Crystal record: NaCuH2Te2 (Pccm)

NaCuH2Te2 was built from NaAgH2S2 (Pma2; itself made from NaOH by substitution) by replacing Ag by Cu, then replacing S by Te.

Structure relaxed by PBE in the program GPAW. Also run on that structure: the hybrid HSE06 (VASP). Relaxed separately: r2SCAN (VASP).

Computing times, on virtual CPUs of a shared server
Method | k-points | One run
PBE (GPAW) | 4×5×4 | 5.6 min on 2 CPUs
r2SCAN (VASP) | 4×5×4 | not given
HSE06 (VASP) | 2×3×2 | not given
One run is the wall time to compute the 12-atom cell from scratch, at fixed geometry with those k-points, plus any analysis of its bands, orbitals and charges, which differs between methods.

The cell's proportions changed by 38% as it relaxed. A machine-learned potential finds that this structure, once disturbed, distorts and gains at least 53 meV per atom. Spin-orbit coupling is left out of the properties listed below, though the crystal holds Te.

Orthorhombic, Pccm (No. 49), with a = 6.467 Å, b = 6.680 Å, c = 7.044 Å
H 4q (0.436, 0.085, 0)
Na 2e (0, 0, 1/4)
Te 4q (0.279, 0.291, 0)
Cu 2h (1/2, 1/2, 1/4)

Cu has 4 Te at 2.66 Å.

Band gap (eV): PBE gives 1.34, HSE06 gives 2.32, r2SCAN gives 1.53
Formation energy (eV/atom): PBE gives −0.103
Volume per atom (Å³): PBE gives 25.36, r2SCAN gives 24.55
Harmonic-mean hole mass (m_e): PBE gives 0.65

In PBE the gap is direct; the valence edge is mainly Cu d and Te p; the conduction edge is mainly Te p and Te s. PBE+D3(BJ) in the program VASP has no result, as it relaxes the crystal to another structure. The machine-learned potential MACE-MPA-0 has no result, as it relaxes the parent to another structure.

At 0 K, local-orbital WC in the program SIESTA finds it unstable, with imaginary vibration at the zone centre (down to 26i cm⁻¹).